Relaxed structures: Sr2CdAlBi4

Biaxial strain was applied to Sr2CdAlBi4 in the (001) plane. Positive strain is tensile. The atoms and the rest of the lattice relaxed, so that the only stress is the imposed one.

Sr2CdAlBi4 (I-4m2), -1.5% biaxial strain in the (001) plane, relaxed in PBE (Quantum ESPRESSO):
{"group": "I-4m2", "cell": {"a": 4.727, "c": 22.307}, "sites": [["Al", "2d", 0, 0.5, 0.75], ["Bi", "4e", 0, 0, 0.3337], ["Bi", "4f", 0, 0.5, 0.5005], ["Cd", "2c", 0, 0.5, 0.25], ["Sr", "4e", 0, 0, 0.1148]]}

Sr2CdAlBi4 (I-4m2), -3% biaxial strain in the (001) plane, relaxed in PBE (Quantum ESPRESSO):
{"group": "I-4m2", "cell": {"a": 4.655, "c": 22.774}, "sites": [["Al", "2d", 0, 0.5, 0.75], ["Bi", "4e", 0, 0, 0.3324], ["Bi", "4f", 0, 0.5, 0.5003], ["Cd", "2c", 0, 0.5, 0.25], ["Sr", "4e", 0, 0, 0.1127]]}

Sr2CdAlBi4 (I-4m2), -4.5% biaxial strain in the (001) plane, relaxed in PBE (Quantum ESPRESSO):
{"group": "I-4m2", "cell": {"a": 4.583, "c": 23.407}, "sites": [["Al", "2d", 0, 0.5, 0.75], ["Bi", "4e", 0, 0, 0.3314], ["Bi", "4f", 0, 0.5, 0.5], ["Cd", "2c", 0, 0.5, 0.25], ["Sr", "4e", 0, 0, 0.1101]]}

Sr2CdAlBi4 (I-4m2), -4.5% biaxial strain in the (001) plane, other dimensions held, relaxed in PBE (Quantum ESPRESSO):
{"group": "I-4m2", "cell": {"a": 4.583, "c": 21.845}, "sites": [["Al", "2d", 0, 0.5, 0.75], ["Bi", "4e", 0, 0, 0.3371], ["Bi", "4f", 0, 0.5, 0.5004], ["Cd", "2c", 0, 0.5, 0.25], ["Sr", "4e", 0, 0, 0.1159]]}
